Trigonal Pb3SiC2 from first principles

Pb3SiC2 was built from Ge3SiC2 (P3m1; itself made from C by substitution) by replacing Ge by Pb.

The geometry is from rev-vdW-DF2 (VASP, 520 eV cutoff) under symmetry constraints.

Computing times, on virtual CPUs of a shared server
Method | k-points | One run
rev-vdW-DF2 (VASP) | 13×13×3 | not given
SCAN (GPAW) | 13×13×3 | 3.5 min on 4 CPUs
One run is the wall time to compute the 6-atom cell from scratch, at fixed geometry with those k-points, plus any analysis of its bands, orbitals and charges, which differs between methods.

The density of states is a broadened average over interpolated bands, and can be 20% or more from the value at the Fermi level itself. The formation energy's elemental references include diamond-cubic C.

data_Pb3SiC2
_symmetry_space_group_name_H-M 'P3m1'
_symmetry_Int_Tables_number 156
_cell_length_a 3.373
_cell_length_b 3.373
_cell_length_c 12.622
_cell_angle_alpha 90
_cell_angle_beta 90
_cell_angle_gamma 120
loop_
_atom_site_label
_atom_site_fract_x
_atom_site_fract_y
_atom_site_fract_z
C1 0 0 0.2869
C2 0.6667 0.3333 0.562
Si1 0.3333 0.6667 0.6026
Pb1 0 0 0.1029
Pb2 0.6667 0.3333 0.371
Pb3 0.3333 0.6667 0.8245

Property | rev-vdW-DF2
Formation energy (eV/atom) | 0.791
Volume per atom (Å³) | 20.72
Density of states at E_F (states/eV per atom) | 0.31

It has no band gap in rev-vdW-DF2, and the states at the Fermi level are mainly Pb p and C p.

In rev-vdW-DF2 it is unstable against its elements.